Relaxed structures: LiSc2NbO6

In LiSc2NbO6, every Sc atom was replaced by Al, In or Lu. Each began in the structure of LiSc2NbO6, and the atoms and the lattice relaxed within its symmetry.

LiSc2NbO6 (R3), relaxed in r2SCAN:
{"group": "R3", "cell": {"a": 5.279, "c": 14.342}, "sites": [["Li", "3a", 0, 0, 0.9999], ["Nb", "3a", 0, 0, 0.5266], ["O", "9b", 0.0032, 0.3519, 0.8026], ["O", "9b", 0.0522, 0.6799, 0.2936], ["Sc", "3a", 0, 0, 0.2341], ["Sc", "3a", 0, 0, 0.7304]]}

LiAl2NbO6 (R3), relaxed in r2SCAN:
{"group": "R3", "cell": {"a": 4.965, "c": 13.288}, "sites": [["Al", "3a", 0, 0, 0.2327], ["Al", "3a", 0, 0, 0.7249], ["Li", "3a", 0, 0, 0.0075], ["Nb", "3a", 0, 0, 0.5182], ["O", "9b", 0.034, 0.3417, 0.8019], ["O", "9b", 0.0646, 0.7103, 0.2969]]}

LiIn2NbO6 (R3), relaxed in PBEsol:
{"group": "R3", "cell": {"a": 5.356, "c": 14.593}, "sites": [["In", "3a", 0, 0, 0.2391], ["In", "3a", 0, 0, 0.7335], ["Li", "3a", 0, 0, 0.9964], ["Nb", "3a", 0, 0, 0.5264], ["O", "9b", 0.0065, 0.717, 0.6255], ["O", "9b", 0.023, 0.3351, 0.136]]}

LiLu2NbO6 (R3), held on the lattice of LiSc2NbO6, relaxed in r2SCAN:
{"group": "R3", "cell": {"a": 5.279, "c": 14.342}, "sites": [["Li", "3a", 0, 0, 0.9868], ["Lu", "3a", 0, 0, 0.263], ["Lu", "3a", 0, 0, 0.7593], ["Nb", "3a", 0, 0, 0.4726], ["O", "9b", 0.0479, 0.339, 0.5367], ["O", "9b", 0.0584, 0.6925, 0.0429]]}

LiLu2NbO6 (R3), held on the lattice of LiSc2NbO6, relaxed in PBEsol:
{"group": "R3", "cell": {"a": 5.261, "c": 14.249}, "sites": [["Li", "3a", 0, 0, 0.015], ["Lu", "3a", 0, 0, 0.2409], ["Lu", "3a", 0, 0, 0.7374], ["Nb", "3a", 0, 0, 0.5273], ["O", "9b", 0.0073, 0.3833, 0.7959], ["O", "9b", 0.0267, 0.7254, 0.6238]]}
